Relaxed structures: Cu3SbS4

In Cu3SbS4, one S atom in 16 (site 2 of 3) was replaced by N or P. All runs used one cell of 32 atoms, in which the atoms and the lattice relaxed.

N substituting for S (site 2 of 3) in Cu3SbS4 (Pmn21), 1 in 16, relaxed in r2SCAN:
32
Lattice="0 -6.4809 6.2023 0 6.4762 6.1974 -7.4793 0.0024 -6.1999" pbc="T T T"
S -5.72 -2.168 -0.802
S -3.788 1.201 -0.806
Cu -5.904 1.987 -0.1
Cu -5.605 -4.309 0.043
Sb -3.703 -1.089 -0.005
S -5.555 2.201 2.2
S -5.557 -4.283 2.317
S 0 -1.139 2.326
S -1.922 2.195 2.314
S -3.747 -1.087 2.424
S -3.732 5.391 2.422
Cu -3.718 -5.381 3.128
Cu -1.88 -2.179 3.126
Cu -5.631 -2.146 3.116
Cu -3.762 1.098 3.125
Cu -5.599 4.299 3.123
Cu -1.848 4.333 3.114
Sb 0 1.077 3.363
S -5.741 -2.293 5.377
S -1.759 -2.17 5.398
N 0 1.07 5.365
S -3.692 1.198 5.394
S -1.738 4.186 5.375
S 0 -5.39 5.547
Cu 0 -0.766 6.11
Cu -1.575 1.985 6.1
Cu -1.874 -4.311 6.243
Sb -3.776 -1.091 6.195
Cu 0 5.402 6.252
S 0 -1.141 8.39
S -1.925 2.198 8.4
Sb 0 1.075 9.316

N substituting for S (site 2 of 3) in Cu3SbS4 (Pmn21), 1 in 16, relaxed in PBEsol:
32
Lattice="0 -6.4224 6.1535 0 6.4152 6.146 -7.4252 0.0036 -6.1497" pbc="T T T"
S -5.707 -2.155 -0.805
S -3.764 1.232 -0.808
Cu -5.849 1.957 -0.096
Cu -5.561 -4.266 0.039
Sb -3.67 -1.076 -0.01
S -5.495 2.19 2.166
S -5.492 -4.231 2.287
S 0 -1.159 2.298
S -1.933 2.187 2.283
S -3.722 -1.071 2.438
S -3.704 5.348 2.435
Cu -3.686 -5.327 3.103
Cu -1.868 -2.161 3.098
Cu -5.594 -2.122 3.089
Cu -3.739 1.091 3.099
Cu -5.558 4.258 3.094
Cu -1.832 4.297 3.086
Sb 0 1.069 3.338
S -5.732 -2.298 5.323
S -1.718 -2.158 5.345
S -3.661 1.228 5.342
S -1.694 4.121 5.319
N 0 1.053 5.357
S 0 -5.344 5.55
Sb -3.755 -1.08 6.14
Cu 0 -0.774 6.064
Cu -1.576 1.953 6.053
Cu -1.865 -4.269 6.188
Cu 0 5.345 6.196
S 0 -1.162 8.309
S -1.93 2.187 8.316
Sb 0 1.061 9.251

N substituting for S (site 2 of 3) in Cu3SbS4 (Pmn21), 1 in 16, relaxed in HSE06:
32
Lattice="0 -6.5379 6.2295 0 6.5305 6.2218 -7.5208 0.0037 -6.2257" pbc="T T T"
S -5.714 -2.174 -0.777
S -3.806 1.139 -0.787
Cu -5.949 1.977 -0.089
Sb -3.737 -1.107 -0.005
Cu -5.632 -4.357 0.051
S -5.615 2.203 2.238
S 0 -1.092 2.35
S -5.623 -4.337 2.358
S -3.761 -1.121 2.375
S -1.897 2.198 2.354
S -3.76 5.413 2.371
Cu -3.744 -5.46 3.133
Cu -5.665 -2.16 3.131
Cu -1.876 -2.191 3.142
Cu -3.777 1.074 3.13
Cu -5.645 4.344 3.138
Cu -1.856 4.374 3.127
Sb 0 1.093 3.347
N 0 1.111 5.31
S -5.716 -2.271 5.434
S -1.807 -2.178 5.448
S -3.715 1.135 5.438
S -1.805 4.263 5.43
S 0 -5.415 5.496
Cu 0 -0.705 6.124
Cu -1.571 1.974 6.136
Sb -3.784 -1.111 6.221
Cu -1.888 -4.361 6.276
Cu 0 5.482 6.265
S 0 -1.102 8.444
S -1.906 2.199 8.463
Sb 0 1.088 9.336

P substituting for S (site 2 of 3) in Cu3SbS4 (Pmn21), 1 in 16, relaxed in r2SCAN:
32
Lattice="0 -6.5421 6.2809 0 6.5338 6.2722 -7.5341 0.0042 -6.2765" pbc="T T T"
S -3.76 1.214 -0.855
S -5.739 -2.239 -0.846
Cu -5.675 -4.368 0.004
Sb -3.766 -1.07 -0.006
Cu -5.672 2.156 0.011
S -5.595 -4.318 2.278
S 0 -1.147 2.271
S -1.939 2.22 2.273
S -5.545 2.251 2.313
S -3.774 -1.097 2.439
S -3.76 5.441 2.435
Cu -1.877 -2.152 3.148
Cu -3.744 1.091 3.146
Cu -5.658 4.386 3.143
Cu -3.79 -5.447 3.15
Cu -5.635 -2.2 3.163
Cu -1.899 4.338 3.159
Sb 0 1.084 3.255
S -5.732 -2.273 5.445
S -1.795 -2.243 5.43
S -3.774 1.21 5.421
S -1.802 4.265 5.441
S 0 -5.46 5.546
P 0 1.089 5.704
Cu -1.859 -4.372 6.281
Sb -3.768 -1.074 6.271
Cu 0 -1.077 6.286
Cu -1.862 2.152 6.287
Cu 0 5.442 6.261
S 0 -1.214 8.596
S -1.99 2.247 8.59
Sb 0 1.081 9.384

P substituting for S (site 2 of 3) in Cu3SbS4 (Pmn21), 1 in 16, relaxed in PBEsol:
32
Lattice="0 -6.4787 6.2299 0 6.4716 6.2225 -7.4863 0.0035 -6.2262" pbc="T T T"
S -5.732 -2.226 -0.856
S -3.73 1.247 -0.862
Cu -5.644 -4.324 0.003
Sb -3.737 -1.057 -0.012
Cu -5.618 2.13 0.017
S 0 -1.167 2.242
S -1.949 2.211 2.247
S -5.538 -4.264 2.25
S -5.476 2.245 2.282
S -3.751 -1.083 2.456
S -3.735 5.392 2.452
Cu -3.766 -5.394 3.121
Cu -5.601 -2.173 3.137
Cu -1.863 -2.128 3.116
Cu -3.72 1.081 3.117
Cu -5.623 4.348 3.112
Cu -1.886 4.302 3.134
Sb 0 1.073 3.233
S -5.733 -2.274 5.39
S -1.754 -2.229 5.37
S -3.757 1.244 5.364
S -1.754 4.201 5.387
S 0 -5.412 5.537
P 0 1.075 5.7
Cu -1.842 -4.327 6.229
Sb -3.75 -1.06 6.214
Cu -1.868 2.126 6.244
Cu 0 5.386 6.208
Cu 0 -1.092 6.25
S 0 -1.238 8.52
S -2.01 2.242 8.508
Sb 0 1.075 9.306

P substituting for S (site 2 of 3) in Cu3SbS4 (Pmn21), 1 in 16, relaxed in HSE06:
32
Lattice="0 -6.6031 6.3103 0 6.6042 6.3115 -7.562 -0.0006 -6.3109" pbc="T T T"
S -5.718 -2.249 -0.821
S -3.806 1.138 -0.839
Cu -5.67 -4.435 -0.001
Sb -3.79 -1.1 -0.007
Cu -5.69 2.191 0.037
S -5.649 -4.376 2.307
S 0 -1.095 2.293
S -1.913 2.228 2.307
S -3.784 -1.127 2.379
S -5.612 2.255 2.37
S -3.778 5.477 2.38
Cu -3.812 -5.533 3.152
Cu -5.658 -2.22 3.172
Cu -1.867 -2.157 3.169
Cu -3.75 1.07 3.152
Cu -5.695 4.447 3.17
Cu -1.904 4.383 3.172
Sb 0 1.107 3.253
S 0 -5.482 5.507
S -5.703 -2.253 5.493
S -1.844 -2.248 5.49
S -3.756 1.138 5.472
S -1.859 4.351 5.494
P 0 1.133 5.688
Cu -1.892 -4.435 6.31
Sb -3.772 -1.099 6.304
Cu 0 -1.035 6.294
Cu -1.872 2.192 6.348
Cu 0 5.543 6.294
S 0 -1.152 8.655
S -1.95 2.256 8.681
Sb 0 1.096 9.433
